Sc2InAlN4 (P3m1)

The starting structure is that of InN (P6_3mc), with 1/2 of the In replaced by Sc and 1/4 of the In replaced by Al in one ordered arrangement.

The geometry is from PBEsol (VASP, 520 eV cutoff) under symmetry constraints. Single-point runs followed with G0W0@PBE (VASP) and the hybrid PBE0 (VASP). Values from the machine-learned potential PET-OMat-S follow a separate relaxation.

The G0W0@PBE gap is rough, as its k-mesh is coarse.

The crystal is trigonal (P3m1). Its primitive cell in fractional coordinates:
a, b, c = 3.448, 3.448, 10.499 Å; α, β, γ = 90°, 90°, 120°
N 0.6667 0.3333 0.5703
N 0.3333 0.6667 0.8219
N 0.6667 0.3333 0.0397
N 0.3333 0.6667 0.2926
Al 0.3333 0.6667 0.9995
Sc 0.6667 0.3333 0.7727
Sc 0.6667 0.3333 0.241
In 0.3333 0.6667 0.5023

Sc has 4 N at 2.06 to 2.13 Å; Al has 4 N at 1.86 to 2.03 Å; In has 4 N at 2.11 to 2.20 Å.

Property | Method and value
Band gap (eV) | PBEsol gives 1.72, G0W0@PBE gives 2.58, PBE0 gives 3.52
Formation energy (eV/atom) | PBEsol gives −1.200, PET-OMat-S gives −1.139
Volume per atom (Å³) | PBEsol gives 13.51, PET-OMat-S gives 13.93
Mean static permittivity | PBEsol gives 12.8
Bulk modulus (GPa) | PBEsol gives 148, PET-OMat-S gives 140
Harmonic-mean electron mass (m_e) | PBEsol gives 0.252

In PBEsol the gap is direct; the valence edge is mainly N p. Local-orbital LDA in the program SIESTA disagrees on the formation energy, giving −1.603 eV/atom.

At 0 K, PBEsol finds no imaginary vibration at the zone centre.

Computing times, on virtual CPUs of a shared server
Method | k-points | One run
PBEsol (VASP) | 8×8×2 | 66 s on 1 CPU
PBE0 (VASP) | 5×5×1 | 2.3 min on 4 CPUs
G0W0@PBE (VASP) | 4×4×1 | 8.2 min on 8 CPUs
PET-OMat-S | n/a | under 1 s on 1 CPU
One run is the wall time to compute the 8-atom cell from scratch, at fixed geometry with those k-points, plus any analysis of its bands, orbitals and charges, which differs between methods.